Relaxed structures: RbBiRu2O6

In RbBiRu2O6, every Bi atom was replaced by Sc, Sb or La. Each began in the structure of RbBiRu2O6, and the atoms and the lattice relaxed within its symmetry.

RbBiRu2O6 (P4/mmm), unstable to distortion according to a learned potential, relaxed in PBE (Quantum ESPRESSO):
{"group": "P4/mmm", "cell": {"a": 4.061, "c": 7.608}, "sites": [["Bi", "1c", 0.5, 0.5, 0], ["O", "1a", 0, 0, 0], ["O", "1b", 0, 0, 0.5], ["O", "4i", 0, 0.5, 0.2119], ["Rb", "1d", 0.5, 0.5, 0.5], ["Ru", "2g", 0, 0, 0.2527]]}
